Relaxed structures: HfNbC2

Films of HfNbC2 with (11-20) faces were cut to different thicknesses. Each has the bulk's composition, and bare surfaces. Indices refer to the conventional cell of the ordered crystal (R-3m). On the cubic axes of the simpler crystal in which Nb and Hf aren't told apart, (11-20) is of the type {110}. The in-plane lattice was held at the bulk's, and all atoms relaxed.

HfNbC2 (R-3m), relaxed in PBE (VASP):
{"group": "R-3m", "cell": {"a": 3.22, "c": 15.831}, "sites": [["C", "6c", 0, 0, 0.2475], ["Hf", "3a", 0, 0, 0], ["Nb", "3b", 0, 0, 0.5]]}

The (11-20) surface of HfNbC2 (R-3m), 4.8 Å film, relaxed in PBE (VASP):
12
Lattice="5.5947 0 0 -1.8529 5.2599 0 0 0 16.2197" pbc="T T F"
C 1.032 1.292 6.513
C 2.71 3.967 6.513
Hf -0.926 2.63 6.593
Nb 2.797 0 6.698
Hf 0 0 8.11
C 3.73 1.349 8.11
Nb 1.871 2.63 8.11
C 0.012 3.911 8.11
Nb 2.797 0 9.522
Hf -0.926 2.63 9.626
C 1.032 1.292 9.707
C 2.71 3.967 9.707

The (11-20) surface of HfNbC2 (R-3m), 6.4 Å film, relaxed in PBE (VASP):
16
Lattice="5.5947 0 0 -1.8529 5.2599 0 0 0 17.8296" pbc="T T F"
C 1.027 1.293 6.548
C 2.715 3.967 6.548
Hf -0.926 2.63 6.577
Nb 2.797 0 6.762
Nb 1.871 2.63 7.937
C 3.715 1.321 8.046
C 0.027 3.939 8.046
Hf 0 0 8.059
C 0.953 1.309 9.784
Hf -0.926 2.63 9.77
C 2.788 3.951 9.784
Nb 2.797 0 9.893
Nb 1.871 2.63 11.068
Hf 0 0 11.253
C 3.641 1.337 11.282
C 0.1 3.923 11.282

The (11-20) surface of HfNbC2 (R-3m), 8.0 Å film, relaxed in PBE (VASP):
20
Lattice="5.5947 0 0 -1.8529 5.2599 0 0 0 19.4395" pbc="T T F"
C 1.039 1.294 6.539
C 2.703 3.966 6.539
Hf -0.926 2.63 6.597
Nb 2.797 0 6.738
Nb 1.871 2.63 8.029
Hf 0 0 8.08
C 3.717 1.323 8.063
C 0.025 3.937 8.063
Nb 2.797 0 9.72
C 0.968 1.32 9.72
Hf -0.926 2.63 9.72
C 2.774 3.94 9.72
Hf 0 0 11.359
C 3.717 1.323 11.376
Nb 1.871 2.63 11.411
C 0.025 3.937 11.376
Nb 2.797 0 12.702
Hf -0.926 2.63 12.843
C 1.039 1.294 12.901
C 2.703 3.966 12.901

The (11-20) surface of HfNbC2 (R-3m), 9.7 Å film, relaxed in PBE (VASP):
24
Lattice="5.5947 0 0 -1.8529 5.2599 0 0 0 21.0493" pbc="T T F"
C 1.041 1.29 6.542
C 2.7 3.97 6.542
Hf -0.926 2.63 6.577
Nb 2.797 0 6.729
Nb 1.871 2.63 8.016
Hf 0 0 8.082
C 3.717 1.323 8.058
C 0.025 3.937 8.058
C 0.972 1.324 9.727
Hf -0.926 2.63 9.729
C 2.77 3.936 9.727
Nb 2.797 0 9.78
Hf 0 0 11.32
C 3.697 1.306 11.323
Nb 1.871 2.63 11.269
C 0.045 3.954 11.323
Nb 2.797 0 13.033
C 0.952 1.307 12.991
Hf -0.926 2.63 12.967
C 2.79 3.953 12.991
Nb 1.871 2.63 14.321
Hf 0 0 14.473
C 3.627 1.34 14.507
C 0.115 3.92 14.507
